Relaxed structures: Ni4MgGe

Hydrostatic pressure was applied to Ni4MgGe. The atoms and the lattice relaxed at each pressure.

Ni4MgGe (P-6m2), unstable to distortion according to a learned potential, relaxed in r2SCAN (VASP):
{"group": "P-6m2", "cell": {"a": 4.05, "c": 4.975}, "sites": [["Ge", "1b", 0, 0, 0.5], ["Mg", "1c", "1/3", "2/3", 0], ["Ni", "1a", 0, 0, 0], ["Ni", "1d", "1/3", "2/3", 0.5], ["Ni", "2i", "2/3", "1/3", 0.2531]]}

Ni4MgGe (P-6m2), unstable to distortion according to a learned potential, relaxed in vdW-DF (SIESTA):
{"group": "P-6m2", "cell": {"a": 4.167, "c": 5.116}, "sites": [["Ge", "1b", 0, 0, 0.5], ["Mg", "1c", "1/3", "2/3", 0], ["Ni", "1a", 0, 0, 0], ["Ni", "1d", "1/3", "2/3", 0.5], ["Ni", "2i", "2/3", "1/3", 0.2505]]}

Ni4MgGe (P-6m2), at 5 GPa, relaxed in PBEsol (VASP):
{"group": "P-6m2", "cell": {"a": 4.009, "c": 4.915}, "sites": [["Ge", "1b", 0, 0, 0.5], ["Mg", "1c", "1/3", "2/3", 0], ["Ni", "1a", 0, 0, 0], ["Ni", "1d", "1/3", "2/3", 0.5], ["Ni", "2i", "2/3", "1/3", 0.253]]}

Ni4MgGe (P-6m2), at 10 GPa, relaxed in PBEsol (VASP):
{"group": "P-6m2", "cell": {"a": 3.977, "c": 4.871}, "sites": [["Ge", "1b", 0, 0, 0.5], ["Mg", "1c", "1/3", "2/3", 0], ["Ni", "1a", 0, 0, 0], ["Ni", "1d", "1/3", "2/3", 0.5], ["Ni", "2i", "2/3", "1/3", 0.2527]]}

Ni4MgGe (P-6m2), at 15 GPa, relaxed in PBEsol (VASP):
{"group": "P-6m2", "cell": {"a": 3.948, "c": 4.832}, "sites": [["Ge", "1b", 0, 0, 0.5], ["Mg", "1c", "1/3", "2/3", 0], ["Ni", "1a", 0, 0, 0], ["Ni", "1d", "1/3", "2/3", 0.5], ["Ni", "2i", "2/3", "1/3", 0.2525]]}

Ni4MgGe (P-6m2), at 15 GPa, relaxed in r2SCAN (VASP):
{"group": "P-6m2", "cell": {"a": 3.953, "c": 4.841}, "sites": [["Ge", "1b", 0, 0, 0.5], ["Mg", "1c", "1/3", "2/3", 0], ["Ni", "1a", 0, 0, 0], ["Ni", "1d", "1/3", "2/3", 0.5], ["Ni", "2i", "2/3", "1/3", 0.2524]]}

Ni4MgGe (P-6m2), at 15 GPa, relaxed in vdW-DF (SIESTA):
{"group": "P-6m2", "cell": {"a": 4.04, "c": 4.955}, "sites": [["Ge", "1b", 0, 0, 0.5], ["Mg", "1c", "1/3", "2/3", 0], ["Ni", "1a", 0, 0, 0], ["Ni", "1d", "1/3", "2/3", 0.5], ["Ni", "2i", "2/3", "1/3", 0.2505]]}
